Relaxed structures: MnAs2O6

A uniaxial stress strained MnAs2O6 along [11-20]. Positive strain is tensile. Indices refer to the conventional cell of the ordered crystal (P-31m). The atoms and the rest of the lattice relaxed, so that the only stress is the imposed one.

MnAs2O6 (P-31m), -0.8% uniaxial strain along [11-20], spin-polarized, relaxed in PBE (VASP):
{"group": "C2/m", "cell": {"a": 4.846, "b": 8.487, "c": 4.746, "beta": 90.02}, "sites": [["As", "4h", 0, 0.3338, 0.5], ["Mn", "2a", 0, 0, 0], ["O", "4i", 0.1341, 0.5, 0.2813], ["O", "8j", 0.183, 0.1837, 0.2809]]}

MnAs2O6 (P-31m), -1.6% uniaxial strain along [11-20], spin-polarized, relaxed in PBE (VASP):
{"group": "C2/m", "cell": {"a": 4.806, "b": 8.514, "c": 4.756, "beta": 90.06}, "sites": [["As", "4h", 0, 0.3343, 0.5], ["Mn", "2a", 0, 0, 0], ["O", "4i", 0.1349, 0.5, 0.2818], ["O", "8j", 0.1825, 0.1839, 0.2809]]}

MnAs2O6 (P-31m), -2.4% uniaxial strain along [11-20], spin-polarized, relaxed in PBE (VASP):
{"group": "C2/m", "cell": {"a": 4.767, "b": 8.542, "c": 4.765, "beta": 90.12}, "sites": [["As", "4h", 0, 0.3348, 0.5], ["Mn", "2a", 0, 0, 0], ["O", "4i", 0.1357, 0.5, 0.2822], ["O", "8j", 0.1817, 0.184, 0.281]]}

MnAs2O6 (P-31m), -2.4% uniaxial strain along [11-20], other dimensions held, spin-polarized, relaxed in PBE (VASP):
{"group": "C2/m", "cell": {"a": 4.767, "b": 8.46, "c": 4.737, "beta": 90.0}, "sites": [["As", "4h", 0, 0.3344, 0.5], ["Mn", "2a", 0, 0, 0], ["O", "4i", 0.1359, 0.5, 0.7192], ["O", "8j", 0.182, 0.1835, 0.7201]]}
